Relaxed structures: CdIn2Te4

The In and Cd atoms of CdIn2Te4 were arranged in different patterns on the sites that they share. All patterns used one cell of 14 atoms with 6 of these sites, and the atoms and the lattice relaxed.

CdIn2Te4 (C2), relaxed in r2SCAN (VASP):
{"group": "C2", "cell": {"a": 9.006, "b": 12.562, "c": 6.368, "beta": 134.99}, "sites": [["Cd", "2a", 0, 0, 0], ["In", "2a", 0, 0.5, 0], ["In", "2b", 0, 0.2499, 0.5], ["Te", "4c", 0.2271, 0.6363, 0.4948], ["Te", "4c", 0.2324, 0.8637, 0.9596]]}

CdIn2Te4 (C2), relaxed in PBE (VASP):
{"group": "C2", "cell": {"a": 9.074, "b": 12.682, "c": 6.417, "beta": 134.98}, "sites": [["Cd", "2a", 0, 0, 0], ["In", "2a", 0, 0.5, 0], ["In", "2b", 0, 0.2499, 0.5], ["Te", "4c", 0.2259, 0.6369, 0.4955], ["Te", "4c", 0.2306, 0.8632, 0.9567]]}

CdIn2Te4 (Fmm2), relaxed in r2SCAN (VASP):
{"group": "Fmm2", "cell": {"a": 8.889, "b": 8.889, "c": 12.822}, "sites": [["Cd", "4a", 0, 0, 0.7499], ["In", "8b", 0.25, 0.25, 0.5], ["Te", "8c", 0, 0.2258, 0.3652], ["Te", "8d", 0.2256, 0, 0.1348]]}

CdIn2Te4 (Fmm2), relaxed in PBE (VASP):
{"group": "Fmm2", "cell": {"a": 8.966, "b": 8.969, "c": 12.902}, "sites": [["Cd", "4a", 0, 0, 0.7499], ["In", "8b", 0.25, 0.25, 0], ["Te", "8c", 0, 0.2244, 0.3643], ["Te", "8d", 0.2241, 0, 0.1358]]}

CdIn2Te4 (P1), relaxed in r2SCAN (VASP):
14
Lattice="-3.1614 3.1635 6.3489 3.1624 -3.1666 6.351 6.3236 6.3299 -0.001" pbc="T T T"
Te 1.479 1.699 1.712
Te 4.858 4.617 1.693
Te -1.398 1.721 4.611
Te 1.428 4.581 4.572
Te 4.86 1.703 4.652
Te 7.764 4.635 4.677
In 0.067 6.296 6.266
In 3.193 9.431 6.331
Cd 3.131 3.237 6.368
In 6.261 6.356 6.426
Te 1.732 1.414 8.091
Te 4.574 4.933 8.09
In 0.053 3.129 9.535
Cd 6.271 3.198 9.515

CdIn2Te4 (P1), relaxed in PBE (VASP):
14
Lattice="-3.1871 3.1888 6.398 3.1895 -3.1938 6.4018 6.3769 6.383 -0.0013" pbc="T T T"
Te 1.482 1.723 1.736
Te 4.91 4.646 1.717
Te -1.399 1.744 4.636
Te 1.435 4.613 4.598
Te 4.906 1.728 4.683
Te 7.82 4.66 4.704
In 0.068 6.349 6.315
Cd 3.154 3.265 6.418
In 3.224 9.509 6.38
In 6.314 6.406 6.476
Te 1.759 1.417 8.162
Te 4.603 4.979 8.163
In 0.053 3.152 9.611
Cd 6.326 3.225 9.587

CdIn2Te4 (Ama2), relaxed in r2SCAN (VASP):
{"group": "Ama2", "cell": {"a": 9.005, "b": 8.995, "c": 12.615}, "sites": [["Cd", "4a", 0, 0, 0.0072], ["In", "4a", 0, 0, 0.4932], ["In", "4b", 0.25, 0.2633, 0.7494], ["Te", "4b", 0.25, 0.0276, 0.138], ["Te", "4b", 0.25, 0.4862, 0.1336], ["Te", "8c", 0.0191, 0.2532, 0.3643]]}

CdIn2Te4 (Ama2), relaxed in PBE (VASP):
{"group": "Ama2", "cell": {"a": 9.082, "b": 9.064, "c": 12.733}, "sites": [["Cd", "4a", 0, 0, 0.0072], ["In", "4a", 0, 0, 0.4933], ["In", "4b", 0.25, 0.2631, 0.7495], ["Te", "4b", 0.25, 0.0287, 0.1383], ["Te", "4b", 0.25, 0.4844, 0.1342], ["Te", "8c", 0.0204, 0.2534, 0.3638]]}
